Relaxed structures: CdGeAs2

The outermost plane of As on both faces of a (110) film of CdGeAs2 was replaced by N, P or Bi. The film has 16 atoms in its cell. They relaxed, at the in-plane lattice that an earlier step gave it.

A (110) film of CdGeAs2, about 8 Å thick (on the ordered crystal's own axes), relaxed in PBEsol:
16
Lattice="7.0453 0 0 -2.0304 6.7464 0 0 0 19.517" pbc="T T F"
As 4.761 4.092 6.115
As 2.583 0.964 6.555
Cd -1.785 6.491 7.021
Ge 2.808 3.327 7.153
Cd 5.775 3.449 8.504
Ge 3.437 0.085 8.665
As 1.247 4.363 8.679
As 5.772 0.84 8.838
As 2.249 0.84 10.679
As 4.77 4.363 10.838
Ge 6.959 0.085 10.852
Cd 2.253 3.449 11.013
Ge -0.715 3.327 12.364
Cd 1.737 6.491 12.496
As 6.105 0.964 12.962
As 1.238 4.092 13.402

A (110) film of CdGeAs2, about 8 Å thick (on the ordered crystal's own axes), with N for the outermost As, relaxed in PBEsol:
16
Lattice="7.0453 0 0 -2.0304 6.7464 0 0 0 20.2948" pbc="T T F"
As 2.626 0.978 6.974
N 4.522 4.18 7.344
Cd -1.722 6.232 7.491
Ge 2.949 3.429 7.597
As 1.187 4.427 8.947
Cd 5.756 3.424 9.019
Ge 3.464 0.12 9.083
As 5.815 0.823 9.168
As 2.292 0.823 11.127
Ge 6.987 0.12 11.212
Cd 2.233 3.424 11.275
As 4.71 4.427 11.348
Ge -0.573 3.429 12.698
Cd 1.801 6.232 12.804
N 1 4.18 12.951
As 6.148 0.978 13.32

A (110) film of CdGeAs2, about 8 Å thick (on the ordered crystal's own axes), with P for the outermost As, relaxed in PBEsol:
16
Lattice="7.0453 0 0 -2.0304 6.7464 0 0 0 20.2948" pbc="T T F"
P 4.726 4.099 6.646
As 2.583 0.97 6.944
Cd -1.781 6.454 7.421
Ge 2.829 3.341 7.553
Cd 5.78 3.444 8.903
Ge 3.439 0.093 9.054
As 1.244 4.373 9.055
As 5.777 0.838 9.222
As 2.254 0.838 11.072
Ge 6.962 0.093 11.241
As 4.767 4.373 11.239
Cd 2.257 3.444 11.392
Ge -0.694 3.341 12.742
Cd 1.742 6.454 12.874
As 6.105 0.97 13.351
P 1.204 4.099 13.649

A (110) film of CdGeAs2, about 8 Å thick (on the ordered crystal's own axes), with Bi for the outermost As, relaxed in PBEsol:
16
Lattice="7.0453 0 0 -2.0304 6.7464 0 0 0 20.2948" pbc="T T F"
Bi 4.835 4.104 6.123
As 2.601 0.952 6.957
Cd -1.799 6.6 7.376
Ge 2.77 3.302 7.525
Cd 5.758 3.451 8.835
Ge 3.428 0.047 9.063
As 1.252 4.322 9.112
As 5.754 0.835 9.237
As 2.231 0.835 11.058
Ge 6.95 0.047 11.232
As 4.775 4.322 11.183
Cd 2.235 3.451 11.46
Ge -0.753 3.302 12.77
Cd 1.724 6.6 12.919
As 6.123 0.952 13.338
Bi 1.312 4.104 14.171
